Relaxed structures: LaCI

One point defect at a time was put into a sheet of LaCI: C vacancy; La vacancy; I vacancy. The perfect cell has 24 atoms. Its lattice was held, and the atoms relaxed.

A sheet of LaCI, relaxed in PBEsol (VASP):
24
Lattice="8.2031 0 0 -4.1015 7.5498 0 0 0 20.337" pbc="T T F"
I 2.051 2.23 6.528
I 6.152 2.23 6.528
I 0 6.005 6.528
I 4.102 6.005 6.528
La 0 0.984 8.685
La 4.102 0.984 8.685
La -2.051 4.759 8.685
La 2.051 4.759 8.685
C 0 3.187 9.866
C 4.102 3.187 9.866
C -2.051 6.962 9.866
C 2.051 6.962 9.866
C 2.051 0.588 10.471
C 6.152 0.588 10.471
C 0 4.363 10.471
C 4.102 4.363 10.471
La 2.051 2.791 11.652
La 6.152 2.791 11.652
La 0 6.566 11.652
La 4.102 6.566 11.652
I 0 1.545 13.809
I 4.102 1.545 13.809
I -2.051 5.319 13.809
I 2.051 5.319 13.809

A neutral C vacancy in a sheet of LaCI, 24-atom cell, relaxed in PBEsol (VASP):
23
Lattice="8.2031 0 0 -4.1015 7.5498 0 0 0 20.337" pbc="T T F"
I 2.051 2.245 6.508
I 0.028 6.077 6.479
I 4.073 6.077 6.479
I 6.152 2.571 6.73
La 0.002 0.947 8.666
La 4.099 0.947 8.666
La 2.051 4.772 8.677
La -2.051 5.22 8.771
C 2.051 6.934 9.842
C 0.124 3.138 9.967
C 3.978 3.138 9.967
C -2.051 7.524 10.155
C -0.124 4.361 10.343
C 4.225 4.361 10.343
C 6.152 0.565 10.467
La 2.051 2.281 11.539
La 6.152 2.727 11.633
La -0.002 6.552 11.644
La 4.104 6.552 11.644
I 2.051 4.927 13.58
I -0.028 1.422 13.831
I 4.13 1.422 13.831
I -2.051 5.254 13.801

A neutral La vacancy in a sheet of LaCI, 24-atom cell, relaxed in PBEsol (VASP):
23
Lattice="8.2031 0 0 -4.1015 7.5498 0 0 0 20.337" pbc="T T F"
I 6.152 2.248 6.444
I 2.051 2.249 6.631
I 0.137 6.01 6.576
I 3.965 6.01 6.576
La -2.051 4.793 8.532
La -0.091 0.984 8.688
La 4.192 0.984 8.688
La 2.051 4.654 8.954
C -0.197 3.297 9.759
C 4.299 3.297 9.759
C -2.051 6.985 9.817
C 2.051 6.931 9.947
C 2.051 0.658 10.232
C -0.191 4.386 10.453
C 4.292 4.386 10.453
C 6.152 0.572 10.561
La 6.152 2.727 11.811
La 0.029 6.602 11.768
La 4.072 6.602 11.768
I 2.051 5.087 13.583
I 0.078 1.51 13.754
I 4.023 1.51 13.754
I -2.051 5.324 13.865

A neutral I vacancy in a sheet of LaCI, 24-atom cell, relaxed in PBEsol (VASP):
23
Lattice="8.2031 0 0 -4.1015 7.5498 0 0 0 20.337" pbc="T T F"
I 2.038 2.236 6.543
I 6.165 2.236 6.543
I 0 6.028 6.527
I 4.102 6.042 6.523
La 0 0.986 8.725
La 4.102 0.998 8.687
La -2.064 4.782 8.673
La 2.064 4.782 8.673
C 4.102 3.162 9.848
C 0 3.173 9.914
C -2.06 6.958 9.898
C 2.06 6.958 9.898
C 4.102 4.382 10.419
C 2.052 0.588 10.503
C 6.151 0.588 10.503
C 0 4.377 10.464
La 2.132 2.83 11.566
La 6.071 2.83 11.566
La 4.102 6.447 11.613
La 0 6.56 11.635
I 4.102 1.552 13.824
I -2.045 5.277 13.824
I 2.045 5.277 13.824
